Relaxed structures: V2GaC

In V2GaC, one Ga atom in 8 was replaced by Fe, Cu or Sb. All runs used one cell of 32 atoms, in which the atoms and the lattice relaxed.

Fe substituting for Ga in V2GaC (P63/mmc), 1 in 8, spin-polarized, relaxed in r2SCAN:
{"group": "P-6m2", "cell": {"a": 5.817, "c": 12.824}, "sites": [["C", "2h", "1/3", "2/3", 0.2497], ["C", "6n", 0.3342, 0.1671, 0.25], ["Fe", "1a", 0, 0, 0], ["Ga", "1f", "2/3", "1/3", 0.5], ["Ga", "3j", 0.0019, 0.5009, 0], ["Ga", "3k", 0.1661, 0.3322, 0.5], ["V", "2g", 0, 0, 0.3356], ["V", "2i", "2/3", "1/3", 0.1641], ["V", "6n", 0.1656, 0.3313, 0.1646], ["V", "6n", 0.5, 0.0001, 0.3362]]}

Fe substituting for Ga in V2GaC (P63/mmc), 1 in 8, spin-polarized, relaxed in PBEsol:
{"group": "P-6m2", "cell": {"a": 5.783, "c": 12.727}, "sites": [["C", "2h", "1/3", "2/3", 0.2489], ["C", "6n", 0.3342, 0.1671, 0.2496], ["Fe", "1a", 0, 0, 0], ["Ga", "1f", "2/3", "1/3", 0.5], ["Ga", "3j", 0.5004, 0.0008, 0], ["Ga", "3k", 0.1662, 0.3324, 0.5], ["V", "2g", 0, 0, 0.3351], ["V", "2i", "2/3", "1/3", 0.1644], ["V", "6n", 0.0004, 0.5002, 0.3357], ["V", "6n", 0.1653, 0.3305, 0.1638]]}

Fe substituting for Ga in V2GaC (P63/mmc), 1 in 8, spin-polarized, relaxed in r2SCAN+rVV10:
{"group": "P-6m2", "cell": {"a": 5.801, "c": 12.794}, "sites": [["C", "2h", "1/3", "2/3", 0.2497], ["C", "6n", 0.3343, 0.1671, 0.25], ["Fe", "1a", 0, 0, 0], ["Ga", "1f", "2/3", "1/3", 0.5], ["Ga", "3j", 0.0019, 0.5009, 0], ["Ga", "3k", 0.1661, 0.3322, 0.5], ["V", "2g", 0, 0, 0.3359], ["V", "2i", "2/3", "1/3", 0.1638], ["V", "6n", 0.1657, 0.3313, 0.1643], ["V", "6n", 0.5, 0.0001, 0.3365]]}

Cu substituting for Ga in V2GaC (P63/mmc), 1 in 8, relaxed in r2SCAN:
{"group": "P-6m2", "cell": {"a": 5.821, "c": 12.808}, "sites": [["C", "2h", "1/3", "2/3", 0.2487], ["C", "6n", 0.3339, 0.167, 0.2499], ["Cu", "1a", 0, 0, 0], ["Ga", "1f", "2/3", "1/3", 0.5], ["Ga", "3j", 0.5003, 0.0006, 0], ["Ga", "3k", 0.1662, 0.3323, 0.5], ["V", "2g", 0, 0, 0.3354], ["V", "2i", "2/3", "1/3", 0.1648], ["V", "6n", 0.0003, 0.5002, 0.3359], ["V", "6n", 0.1658, 0.3317, 0.1648]]}

Cu substituting for Ga in V2GaC (P63/mmc), 1 in 8, relaxed in PBEsol:
{"group": "P-6m2", "cell": {"a": 5.789, "c": 12.739}, "sites": [["C", "2h", "1/3", "2/3", 0.2488], ["C", "6n", 0.3338, 0.1669, 0.2499], ["Cu", "1a", 0, 0, 0], ["Ga", "1f", "2/3", "1/3", 0.5], ["Ga", "3j", 0.5005, 0.001, 0], ["Ga", "3k", 0.1662, 0.3324, 0.5], ["V", "2g", 0, 0, 0.3354], ["V", "2i", "2/3", "1/3", 0.1649], ["V", "6n", 0.0004, 0.5002, 0.3357], ["V", "6n", 0.1659, 0.3318, 0.1648]]}

Cu substituting for Ga in V2GaC (P63/mmc), 1 in 8, relaxed in r2SCAN+rVV10:
{"group": "P-6m2", "cell": {"a": 5.806, "c": 12.778}, "sites": [["C", "2h", "1/3", "2/3", 0.2486], ["C", "6n", 0.3339, 0.167, 0.2498], ["Cu", "1a", 0, 0, 0], ["Ga", "1f", "2/3", "1/3", 0.5], ["Ga", "3j", 0.5003, 0.0005, 0], ["Ga", "3k", 0.1662, 0.3323, 0.5], ["V", "2g", 0, 0, 0.3356], ["V", "2i", "2/3", "1/3", 0.1645], ["V", "6n", 0.0004, 0.5002, 0.3361], ["V", "6n", 0.1658, 0.3317, 0.1644]]}

Sb substituting for Ga in V2GaC (P63/mmc), 1 in 8, relaxed in r2SCAN:
{"group": "P-6m2", "cell": {"a": 5.883, "c": 12.758}, "sites": [["C", "2h", "1/3", "2/3", 0.252], ["C", "6n", 0.3336, 0.1668, 0.2514], ["Ga", "1f", "2/3", "1/3", 0.5], ["Ga", "3j", 0.5008, 0.0015, 0], ["Ga", "3k", 0.1666, 0.3332, 0.5], ["Sb", "1a", 0, 0, 0], ["V", "2g", 0, 0, 0.3367], ["V", "2i", "2/3", "1/3", 0.1651], ["V", "6n", 0.1677, 0.3353, 0.1662], ["V", "6n", 0.5004, 0.0007, 0.3367]]}

Sb substituting for Ga in V2GaC (P63/mmc), 1 in 8, relaxed in PBEsol:
{"group": "P-6m2", "cell": {"a": 5.844, "c": 12.709}, "sites": [["C", "2h", "1/3", "2/3", 0.2519], ["C", "6n", 0.3336, 0.1668, 0.2515], ["Ga", "1f", "2/3", "1/3", 0.5], ["Ga", "3j", 0.5008, 0.0015, 0], ["Ga", "3k", 0.1666, 0.3332, 0.5], ["Sb", "1a", 0, 0, 0], ["V", "2g", 0, 0, 0.3366], ["V", "2i", "2/3", "1/3", 0.1652], ["V", "6n", 0.1675, 0.3351, 0.1662], ["V", "6n", 0.5003, 0.0007, 0.3367]]}

Sb substituting for Ga in V2GaC (P63/mmc), 1 in 8, relaxed in r2SCAN+rVV10:
{"group": "P-6m2", "cell": {"a": 5.866, "c": 12.731}, "sites": [["C", "2h", "1/3", "2/3", 0.252], ["C", "6n", 0.3336, 0.1668, 0.2515], ["Ga", "1f", "2/3", "1/3", 0.5], ["Ga", "3j", 0.5007, 0.0013, 0], ["Ga", "3k", 0.1666, 0.3332, 0.5], ["Sb", "1a", 0, 0, 0], ["V", "2g", 0, 0, 0.337], ["V", "2i", "2/3", "1/3", 0.1647], ["V", "6n", 0.1677, 0.3353, 0.1659], ["V", "6n", 0.5004, 0.0007, 0.337]]}
